Relaxed structures: LuNiSb

In LuNiSb, every Lu atom was replaced by Y or La. Each began in the structure of LuNiSb, and the atoms and the lattice relaxed within its symmetry.

LaNiSb (F-43m), held on the lattice of LuNiSb, spin-polarized, relaxed in PBEsol (VASP):
{"group": "F-43m", "cell": {"a": 6.184}, "sites": [["La", "4b", 0, 0, 0.5], ["Ni", "4c", 0.25, 0.25, 0.25], ["Sb", "4a", 0, 0, 0]]}

LaNiSb (F-43m), held on the lattice of LuNiSb, spin-polarized, relaxed in LDA (GPAW):
{"group": "F-43m", "cell": {"a": 6.106}, "sites": [["La", "4b", 0, 0, 0.5], ["Ni", "4c", 0.25, 0.25, 0.25], ["Sb", "4a", 0, 0, 0]]}

LaNiSb (F-43m), held on the lattice of LuNiSb, spin-polarized, relaxed in r2SCAN (GPAW):
{"group": "F-43m", "cell": {"a": 6.223}, "sites": [["La", "4b", 0, 0, 0.5], ["Ni", "4c", 0.25, 0.25, 0.25], ["Sb", "4a", 0, 0, 0]]}
